Relaxed structures: NbRu3Al2

In NbRu3Al2, every Nb atom was replaced by Ti or Cu. Each began in the structure of NbRu3Al2, and the atoms and the lattice relaxed within its symmetry.

TiRu3Al2 (P-3m1), relaxed in PBE (VASP):
{"group": "P-3m1", "cell": {"a": 4.301, "c": 5.21}, "sites": [["Al", "2d", "1/3", "2/3", 0.674], ["Ru", "1b", 0, 0, 0.5], ["Ru", "2d", "1/3", "2/3", 0.1749], ["Ti", "1a", 0, 0, 0]]}

CuRu3Al2 (P-3m1), relaxed in PBE (VASP):
{"group": "P-3m1", "cell": {"a": 4.236, "c": 5.166}, "sites": [["Al", "2d", "1/3", "2/3", 0.6646], ["Cu", "1a", 0, 0, 0], ["Ru", "1b", 0, 0, 0.5], ["Ru", "2d", "1/3", "2/3", 0.1616]]}

CuRu3Al2 (P-3m1), held on the lattice of NbRu3Al2, relaxed in PBE (VASP):
{"group": "P-3m1", "cell": {"a": 4.343, "c": 5.281}, "sites": [["Al", "2d", "1/3", "2/3", 0.666], ["Cu", "1a", 0, 0, 0], ["Ru", "1b", 0, 0, 0.5], ["Ru", "2d", "1/3", "2/3", 0.1624]]}
